Relaxed structures: LaNi3Zn2

Films of LaNi3Zn2 with (110) faces were cut to different thicknesses. Each has the bulk's composition, and bare surfaces. Indices refer to the conventional cell of the ordered crystal (Cmcm). The in-plane lattice was held at the bulk's, and all atoms relaxed.

LaNi3Zn2 (Cmcm), relaxed in PBEsol:
{"group": "Cmcm", "cell": {"a": 9.353, "b": 8.096, "c": 4.957}, "sites": [["La", "4c", 0, 0.2058, 0.25], ["Ni", "4c", 0, 0.4344, 0.75], ["Ni", "8g", 0.1941, 0.2386, 0.75], ["Zn", "8e", 0.2204, 0.5, 0]]}

The (110) surface of LaNi3Zn2 (Cmcm), 6.1 Å film, relaxed in r2SCAN:
12
Lattice="4.9945 0 0 0 6.2376 0 0 0 18.576" pbc="T T F"
Ni 1.249 2.548 6.706
La 3.746 1.133 7.502
Zn 0.02 4.234 7.918
Zn 2.477 4.234 7.918
Ni 1.249 2.302 8.961
Ni 1.249 6.057 9.025
Ni 3.746 3.042 9.615
Ni 3.746 5.524 9.551
Zn 2.518 1.11 10.658
Zn 4.974 1.11 10.658
La 1.249 4.211 11.074
Ni 3.746 2.795 11.87

The (110) surface of LaNi3Zn2 (Cmcm), 6.1 Å film, relaxed in PBEsol:
12
Lattice="4.9568 0 0 0 6.1852 0 0 0 18.576" pbc="T T F"
Ni 1.239 2.428 6.776
La 3.718 1.107 7.53
Zn 0.021 4.212 7.888
Zn 2.458 4.212 7.888
Ni 1.239 2.324 9.034
Ni 1.239 6.051 8.969
Ni 3.718 2.974 9.541
Ni 3.718 5.432 9.607
Zn 2.499 1.086 10.688
Zn 4.936 1.086 10.688
La 1.239 4.191 11.046
Ni 3.718 2.871 11.8

The (110) surface of LaNi3Zn2 (Cmcm), 12.2 Å film, relaxed in r2SCAN:
24
Lattice="4.9945 0 0 0 6.2376 0 0 0 24.6974" pbc="T T F"
Ni 1.249 2.658 6.6
La 3.746 1.185 7.482
Zn 0.014 4.27 7.891
Zn 2.484 4.27 7.891
Ni 1.249 2.336 8.848
Ni 1.249 6.134 8.886
Ni 3.746 5.55 9.525
Ni 3.746 3.075 9.646
Zn 0 1.146 10.609
Zn 2.498 1.146 10.609
La 1.249 4.26 11.095
Ni 3.746 2.708 12.062
Ni 1.249 1.741 12.635
La 3.746 0.189 13.603
Zn 0 3.303 14.089
Zn 2.497 3.303 14.089
Ni 1.249 1.374 15.052
Ni 1.249 5.136 15.173
Ni 3.746 2.114 15.85
Ni 3.746 4.553 15.811
Zn 2.511 0.18 16.806
Zn 4.981 0.18 16.806
La 1.249 3.264 17.215
Ni 3.746 1.791 18.098

The (110) surface of LaNi3Zn2 (Cmcm), 12.2 Å film, relaxed in PBEsol:
24
Lattice="4.9568 0 0 0 6.1852 0 0 0 24.6974" pbc="T T F"
Ni 1.239 2.272 6.949
La 3.718 1.177 7.547
Zn 0.027 4.263 7.9
Zn 2.451 4.263 7.9
Ni 1.239 0.104 8.687
Ni 1.239 2.53 9.178
Ni 3.718 5.474 9.591
Ni 3.718 3.052 9.667
Zn 2.486 1.094 10.645
Zn 4.95 1.094 10.645
La 1.239 4.307 11.163
Ni 3.718 2.712 12.061
Ni 1.239 1.7 12.636
La 3.718 0.105 13.535
Zn 0.007 3.318 14.053
Zn 2.471 3.318 14.053
Ni 1.239 1.359 15.031
Ni 1.239 5.123 15.107
Ni 3.718 1.882 15.52
Ni 3.718 4.308 16.01
Zn 2.505 0.149 16.798
Zn 4.93 0.149 16.798
La 1.239 3.235 17.151
Ni 3.718 2.14 17.748

The (110) surface of LaNi3Zn2 (Cmcm), 18.4 Å film, relaxed in r2SCAN:
36
Lattice="4.9945 0 0 0 6.2376 0 0 0 30.8188" pbc="T T F"
Ni 1.249 2.7 6.557
La 3.746 1.213 7.456
Zn 0.014 4.301 7.86
Zn 2.483 4.301 7.86
Ni 1.249 2.358 8.801
Ni 1.249 6.16 8.862
Ni 3.746 5.578 9.496
Ni 3.746 3.113 9.619
Zn 2.499 1.179 10.573
Zn 4.992 1.179 10.573
La 1.249 4.281 11.066
Ni 3.746 2.72 12.039
Ni 1.249 1.799 12.589
La 3.746 0.226 13.593
Zn 2.502 3.345 14.058
Zn 4.99 3.345 14.058
Ni 1.249 1.42 14.988
Ni 1.249 5.222 15.011
Ni 3.746 2.135 15.831
Ni 3.746 4.57 15.808
Zn 0.004 0.21 16.761
Zn 2.493 0.21 16.761
La 1.249 3.329 17.226
Ni 3.746 1.756 18.23
Ni 1.249 0.835 18.78
La 3.746 5.511 19.752
Zn 0.002 2.376 20.246
Zn 2.495 2.376 20.246
Ni 1.249 0.442 21.199
Ni 1.249 4.214 21.323
Ni 3.746 1.197 22.018
Ni 3.746 3.633 21.957
Zn 2.511 5.492 22.959
Zn 4.981 5.492 22.959
La 1.249 2.342 23.363
Ni 3.746 0.855 24.262

The (110) surface of LaNi3Zn2 (Cmcm), 18.4 Å film, relaxed in PBEsol:
36
Lattice="4.9568 0 0 0 6.1852 0 0 0 30.8188" pbc="T T F"
Ni 1.239 2.416 6.765
La 3.718 1.159 7.536
Zn 0.018 4.235 7.876
Zn 2.46 4.235 7.876
Ni 1.239 6.164 8.791
Ni 1.239 2.414 9.019
Ni 3.718 3.033 9.642
Ni 3.718 5.47 9.555
Zn 2.485 1.097 10.631
Zn 4.95 1.097 10.631
La 1.239 4.252 11.118
Ni 3.718 2.69 12.048
Ni 1.239 1.747 12.614
La 3.718 0.214 13.615
Zn 2.483 3.322 14.053
Zn 4.952 3.322 14.053
Ni 1.239 1.422 15.009
Ni 1.239 5.191 14.995
Ni 3.718 2.103 15.81
Ni 3.718 4.519 15.824
Zn 0.005 0.203 16.766
Zn 2.474 0.203 16.766
La 1.239 3.312 17.204
Ni 3.718 1.778 18.205
Ni 1.239 0.835 18.771
La 3.718 5.458 19.701
Zn 0.006 2.428 20.188
Zn 2.472 2.428 20.188
Ni 1.239 0.492 21.177
Ni 1.239 4.24 21.263
Ni 3.718 1.111 21.8
Ni 3.718 3.546 22.028
Zn 2.497 5.475 22.942
Zn 4.939 5.475 22.942
La 1.239 2.366 23.283
Ni 3.718 1.11 24.054
